Relaxed structures: Ti2ZnAl

One point defect at a time was put into Ti2ZnAl: Ti vacancy; Al-on-Zn antisite; Ti-on-Zn antisite. The perfect cell has 32 atoms. Its lattice was held, and the atoms relaxed.

Ti2ZnAl (P4/mmm), relaxed in r2SCAN+D3(BJ)-ATM:
{"group": "P4/mmm", "cell": {"a": 2.802, "c": 7.839}, "sites": [["Al", "1d", 0.5, 0.5, 0.5], ["Ti", "2g", 0, 0, 0.246], ["Zn", "1c", 0.5, 0.5, 0]]}

A neutral Ti vacancy in Ti2ZnAl (P4/mmm), 32-atom cell, relaxed in r2SCAN:
{"group": "I4mm", "cell": {"a": 7.954, "c": 15.764}, "sites": [["Al", "8d", 0, 0.2495, 0.2497], ["Al", "8d", 0, 0.2506, 0.7494], ["Ti", "2a", 0, 0, 0.3773], ["Ti", "2a", 0, 0, 0.6226], ["Ti", "2a", 0, 0, 0.8753], ["Ti", "4b", 0, 0.5, 0.1239], ["Ti", "4b", 0, 0.5, 0.3787], ["Ti", "8c", 0.2449, 0.2449, 0.1227], ["Ti", "8c", 0.2492, 0.2492, 0.3758], ["Zn", "8d", 0, 0.2467, 0.0006], ["Zn", "8d", 0, 0.2481, 0.501]]}

A neutral Ti vacancy in Ti2ZnAl (P4/mmm), 32-atom cell, relaxed in PBEsol:
{"group": "I4mm", "cell": {"a": 7.89, "c": 15.696}, "sites": [["Al", "8d", 0, 0.249, 0.2495], ["Al", "8d", 0, 0.251, 0.7494], ["Ti", "2a", 0, 0, 0.3777], ["Ti", "2a", 0, 0, 0.623], ["Ti", "2a", 0, 0, 0.8749], ["Ti", "4b", 0, 0.5, 0.1236], ["Ti", "4b", 0, 0.5, 0.3792], ["Ti", "8c", 0.2453, 0.2453, 0.1226], ["Ti", "8c", 0.2492, 0.2492, 0.3759], ["Zn", "8d", 0, 0.2458, 0.0008], ["Zn", "8d", 0, 0.2482, 0.501]]}

A neutral Ti vacancy in Ti2ZnAl (P4/mmm), 32-atom cell, relaxed in r2SCAN+D3(BJ)-ATM:
{"group": "I4mm", "cell": {"a": 7.925, "c": 15.678}, "sites": [["Al", "8d", 0, 0.2492, 0.2496], ["Al", "8d", 0, 0.2506, 0.7493], ["Ti", "2a", 0, 0, 0.3774], ["Ti", "2a", 0, 0, 0.6224], ["Ti", "2a", 0, 0, 0.8753], ["Ti", "4b", 0, 0.5, 0.1239], ["Ti", "4b", 0, 0.5, 0.3789], ["Ti", "8c", 0.2447, 0.2447, 0.1226], ["Ti", "8c", 0.2492, 0.2492, 0.3758], ["Zn", "8d", 0, 0.246, 0.0008], ["Zn", "8d", 0, 0.2481, 0.501]]}

A neutral Al-on-Zn antisite in Ti2ZnAl (P4/mmm), 32-atom cell, relaxed in r2SCAN:
{"group": "I4/mmm", "cell": {"a": 7.954, "c": 15.764}, "sites": [["Al", "2a", 0, 0, 0], ["Al", "4d", 0, 0.5, 0.25], ["Al", "4e", 0, 0, 0.2507], ["Al", "8f", 0.25, 0.25, 0.25], ["Ti", "16n", 0, 0.2499, 0.3769], ["Ti", "16n", 0, 0.2504, 0.124], ["Zn", "2b", 0, 0, 0.5], ["Zn", "4c", 0, 0.5, 0], ["Zn", "8h", 0.2488, 0.2488, 0]]}

A neutral Al-on-Zn antisite in Ti2ZnAl (P4/mmm), 32-atom cell, relaxed in PBEsol:
{"group": "I4/mmm", "cell": {"a": 7.89, "c": 15.696}, "sites": [["Al", "2a", 0, 0, 0], ["Al", "4d", 0, 0.5, 0.25], ["Al", "4e", 0, 0, 0.2506], ["Al", "8f", 0.25, 0.25, 0.25], ["Ti", "16n", 0, 0.2499, 0.377], ["Ti", "16n", 0, 0.2505, 0.1239], ["Zn", "2b", 0, 0, 0.5], ["Zn", "4c", 0, 0.5, 0], ["Zn", "8h", 0.2492, 0.2492, 0]]}

A neutral Al-on-Zn antisite in Ti2ZnAl (P4/mmm), 32-atom cell, relaxed in r2SCAN+D3(BJ)-ATM:
{"group": "I4/mmm", "cell": {"a": 7.925, "c": 15.678}, "sites": [["Al", "2a", 0, 0, 0], ["Al", "4d", 0, 0.5, 0.25], ["Al", "4e", 0, 0, 0.2507], ["Al", "8f", 0.25, 0.25, 0.25], ["Ti", "16n", 0, 0.2499, 0.377], ["Ti", "16n", 0, 0.2505, 0.124], ["Zn", "2b", 0, 0, 0.5], ["Zn", "4c", 0, 0.5, 0], ["Zn", "8h", 0.2488, 0.2488, 0]]}

A neutral Ti-on-Zn antisite in Ti2ZnAl (P4/mmm), 32-atom cell, relaxed in r2SCAN:
{"group": "I4/mmm", "cell": {"a": 7.954, "c": 15.764}, "sites": [["Al", "4d", 0, 0.5, 0.25], ["Al", "4e", 0, 0, 0.2491], ["Al", "8f", 0.25, 0.25, 0.25], ["Ti", "2a", 0, 0, 0], ["Ti", "16n", 0, 0.2476, 0.3758], ["Ti", "16n", 0, 0.2505, 0.1232], ["Zn", "2b", 0, 0, 0.5], ["Zn", "4c", 0, 0.5, 0], ["Zn", "8h", 0.2487, 0.2487, 0.5]]}

A neutral Ti-on-Zn antisite in Ti2ZnAl (P4/mmm), 32-atom cell, relaxed in PBEsol:
{"group": "I4/mmm", "cell": {"a": 7.89, "c": 15.696}, "sites": [["Al", "4d", 0, 0.5, 0.25], ["Al", "4e", 0, 0, 0.2493], ["Al", "8f", 0.25, 0.25, 0.25], ["Ti", "2a", 0, 0, 0], ["Ti", "16n", 0, 0.2478, 0.3763], ["Ti", "16n", 0, 0.25, 0.1227], ["Zn", "2b", 0, 0, 0.5], ["Zn", "4c", 0, 0.5, 0], ["Zn", "8h", 0.2485, 0.2485, 0.5]]}

A neutral Ti-on-Zn antisite in Ti2ZnAl (P4/mmm), 32-atom cell, relaxed in r2SCAN+D3(BJ)-ATM:
{"group": "I4/mmm", "cell": {"a": 7.925, "c": 15.678}, "sites": [["Al", "4d", 0, 0.5, 0.25], ["Al", "4e", 0, 0, 0.2491], ["Al", "8f", 0.25, 0.25, 0.25], ["Ti", "2a", 0, 0, 0], ["Ti", "16n", 0, 0.2477, 0.3759], ["Ti", "16n", 0, 0.2506, 0.1231], ["Zn", "2b", 0, 0, 0.5], ["Zn", "4c", 0, 0.5, 0], ["Zn", "8h", 0.2485, 0.2485, 0.5]]}
